Relaxed structures: Ba3Nb2O8

In Ba3Nb2O8, one Nb atom in 4 was replaced by As, Y or Er. All runs used one cell of 26 atoms, in which the atoms and the lattice relaxed.

Ba3Nb2O8 (R-3m), relaxed in PBEsol:
{"group": "R-3m", "cell": {"a": 6.01, "c": 21.172}, "sites": [["Ba", "3a", 0, 0, 0], ["Ba", "6c", 0, 0, 0.1991], ["Nb", "6c", 0, 0, 0.4057], ["O", "6c", 0, 0, 0.319], ["O", "18h", 0.002, 0.501, 0.768]]}

As substituting for Nb in Ba3Nb2O8 (R-3m), 1 in 4, relaxed in PBEsol:
26
Lattice="-5.9441 0 0 2.972 -5.1477 0 0 3.4318 14.1003" pbc="T T T"
Ba 0 0 0.006
O 0 -3.432 0.284
As -2.972 -1.716 1.537
O -2.972 -3.332 2.112
O -4.372 -0.908 2.112
O -1.573 -0.908 2.112
Ba 0 -3.432 2.788
Ba 0 0 4.206
O -1.463 -2.587 4.893
O 1.463 -2.587 4.893
O -2.972 0.027 4.893
Nb -2.972 -1.716 5.504
O 0 0 6.734
Ba 0 -3.432 7.044
O -2.972 -1.716 7.34
Nb 0 0 8.578
O 0 -1.734 9.214
O -4.443 0.867 9.214
O -1.502 0.867 9.214
Ba -2.972 -1.716 9.875
Ba -2.972 1.716 11.337
O -1.512 -0.873 11.955
O 1.512 -0.873 11.955
O 0 1.745 11.955
Nb 0 0 12.565
O -2.972 1.716 13.936

Y substituting for Nb in Ba3Nb2O8 (R-3m), 1 in 4, spin-polarized, relaxed in PBEsol:
26
Lattice="-5.992 0 0 2.996 -5.1892 0 0 3.4595 14.3915" pbc="T T T"
O 0 -3.459 0.281
Y -2.996 -1.73 1.519
O -2.996 -3.688 2.269
O -4.692 -0.751 2.269
O -1.3 -0.751 2.269
Ba 0 -3.459 2.91
Ba 0 0 4.421
O -1.49 -2.599 5.029
O 1.49 -2.599 5.029
O -2.996 0.009 5.029
Nb -2.996 -1.73 5.663
O 0 0 6.95
Ba -2.996 1.73 7.217
O -2.996 -1.73 7.502
Nb 0 0 8.777
O 0 -1.749 9.376
O -4.477 0.875 9.376
O -1.515 0.875 9.376
Ba -2.996 -1.73 10.07
Ba -2.996 1.73 11.445
O -1.501 -0.867 12.175
O 1.501 -0.867 12.175
O 0 1.733 12.175
Nb 0 0 12.824
O -2.996 1.73 13.899
Ba -2.996 -1.73 14.26

Er substituting for Nb in Ba3Nb2O8 (R-3m), 1 in 4, spin-polarized, relaxed in PBEsol:
26
Lattice="-6.0353 0 0 3.0177 -5.2267 0 0 3.4845 14.2092" pbc="T T T"
O 0 -3.484 0.289
Er -3.018 -1.742 1.602
O -3.018 -3.648 2.195
O -4.668 -0.789 2.195
O -1.367 -0.789 2.195
Ba 0 -3.484 2.864
Ba 0 0 4.303
O -1.507 -2.614 4.946
O 1.507 -2.614 4.946
O -3.018 0.002 4.946
Nb -3.018 -1.742 5.572
O 0 0 6.831
Ba -3.018 1.742 7.118
O -3.018 -1.742 7.407
Nb 0 0 8.66
O 0 -1.753 9.255
O -4.517 0.877 9.255
O -1.518 0.877 9.255
Ba -3.018 -1.742 9.962
Ba -3.018 1.742 11.317
O -1.509 -0.871 12.029
O 1.509 -0.871 12.029
O 0 1.742 12.029
Nb 0 0 12.659
O -3.018 1.742 13.817
Ba -3.018 -1.742 14.147
